Relaxed structures: MoRu2Si

Films of MoRu2Si with (110) faces were cut to different thicknesses. Each has the bulk's composition, and bare surfaces. Indices refer to the conventional cell of the ordered crystal (P4/mmm). The in-plane lattice was held at the bulk's, and all atoms relaxed.

The (110) surface of MoRu2Si (P4/mmm), 4.0 Å film, relaxed in r2SCAN:
8
Lattice="6.5653 0 0 0 4.0435 0 0 0 15.0145" pbc="T T F"
Si 3.283 0 6.406
Ru 1.857 2.022 6.566
Ru 4.708 2.022 6.566
Mo 0 0 6.714
Mo 0 2.022 8.301
Ru 1.857 0 8.448
Ru 4.708 0 8.448
Si 3.283 2.022 8.609

The (110) surface of MoRu2Si (P4/mmm), 4.0 Å film, relaxed in PBEsol:
8
Lattice="6.5432 0 0 0 4.029 0 0 0 15.0145" pbc="T T F"
Si 3.272 0 6.388
Ru 1.846 2.014 6.573
Ru 4.697 2.014 6.573
Mo 0 0 6.713
Mo 0 2.014 8.302
Ru 1.846 0 8.441
Ru 4.697 0 8.441
Si 3.272 2.014 8.626

The (110) surface of MoRu2Si (P4/mmm), 4.0 Å film, relaxed in r2SCAN+SOC:
8
Lattice="6.5667 0 0 0 4.0438 0 0 0 15.0145" pbc="T T F"
Si 3.283 0 6.404
Ru 1.858 2.022 6.566
Ru 4.708 2.022 6.566
Mo 0 0 6.713
Mo 0 2.022 8.301
Ru 1.858 0 8.448
Ru 4.708 0 8.448
Si 3.283 2.022 8.61

The (110) surface of MoRu2Si (P4/mmm), 6.0 Å film, relaxed in r2SCAN:
12
Lattice="6.5653 0 0 0 4.0435 0 0 0 17.0289" pbc="T T F"
Si 3.283 0 6.285
Ru 1.832 2.022 6.567
Ru 4.734 2.022 6.567
Mo 0 0 6.684
Ru 1.835 0 8.514
Ru 4.73 0 8.514
Mo 0 2.022 8.514
Si 3.283 2.022 8.514
Mo 0 0 10.345
Ru 1.832 2.022 10.462
Ru 4.734 2.022 10.462
Si 3.283 0 10.744

The (110) surface of MoRu2Si (P4/mmm), 6.0 Å film, relaxed in PBEsol:
12
Lattice="6.5432 0 0 0 4.029 0 0 0 17.0289" pbc="T T F"
Si 3.272 0 6.276
Ru 1.823 2.014 6.575
Ru 4.72 2.014 6.575
Mo 0 0 6.693
Ru 1.823 0 8.514
Ru 4.721 0 8.514
Mo 0 2.014 8.514
Si 3.272 2.014 8.514
Mo 0 0 10.336
Ru 1.823 2.014 10.454
Ru 4.72 2.014 10.454
Si 3.272 0 10.753

The (110) surface of MoRu2Si (P4/mmm), 6.0 Å film, relaxed in r2SCAN+SOC:
12
Lattice="6.5667 0 0 0 4.0438 0 0 0 17.0289" pbc="T T F"
Si 3.283 0 6.284
Ru 1.833 2.022 6.567
Ru 4.734 2.022 6.567
Mo 0 0 6.683
Ru 1.836 0 8.514
Ru 4.731 0 8.514
Mo 0 2.022 8.514
Si 3.283 2.022 8.514
Mo 0 0 10.345
Ru 1.833 2.022 10.462
Ru 4.734 2.022 10.462
Si 3.283 0 10.745

The (110) surface of MoRu2Si (P4/mmm), 8.1 Å film, relaxed in r2SCAN:
16
Lattice="6.5653 0 0 0 4.0435 0 0 0 19.0434" pbc="T T F"
Si 3.283 0 6.331
Ru 1.805 2.022 6.531
Ru 4.76 2.022 6.531
Mo 0 0 6.759
Si 3.283 2.022 8.424
Ru 1.871 0 8.508
Ru 4.694 0 8.508
Mo 0 2.022 8.523
Mo 0 0 10.52
Ru 1.871 2.022 10.535
Ru 4.694 2.022 10.535
Si 3.283 0 10.619
Mo 0 2.022 12.284
Ru 1.805 0 12.512
Ru 4.76 0 12.512
Si 3.283 2.022 12.713

The (110) surface of MoRu2Si (P4/mmm), 8.1 Å film, relaxed in PBEsol:
16
Lattice="6.5432 0 0 0 4.029 0 0 0 19.0434" pbc="T T F"
Si 3.272 0 6.32
Ru 1.795 2.014 6.548
Ru 4.748 2.014 6.548
Mo 0 0 6.761
Si 3.272 2.014 8.433
Ru 1.857 0 8.513
Ru 4.686 0 8.513
Mo 0 2.014 8.536
Mo 0 0 10.507
Ru 1.857 2.014 10.531
Ru 4.686 2.014 10.531
Si 3.272 0 10.61
Mo 0 2.014 12.282
Ru 1.795 0 12.495
Ru 4.748 0 12.495
Si 3.272 2.014 12.724

The (110) surface of MoRu2Si (P4/mmm), 8.1 Å film, relaxed in r2SCAN+SOC:
16
Lattice="6.5667 0 0 0 4.0438 0 0 0 19.0434" pbc="T T F"
Si 3.283 0 6.33
Ru 1.806 2.022 6.532
Ru 4.76 2.022 6.532
Mo 0 0 6.758
Si 3.283 2.022 8.425
Ru 1.872 0 8.509
Ru 4.695 0 8.509
Mo 0 2.022 8.523
Mo 0 0 10.52
Ru 1.872 2.022 10.535
Ru 4.695 2.022 10.535
Si 3.283 0 10.618
Mo 0 2.022 12.285
Ru 1.806 0 12.512
Ru 4.76 0 12.512
Si 3.283 2.022 12.713
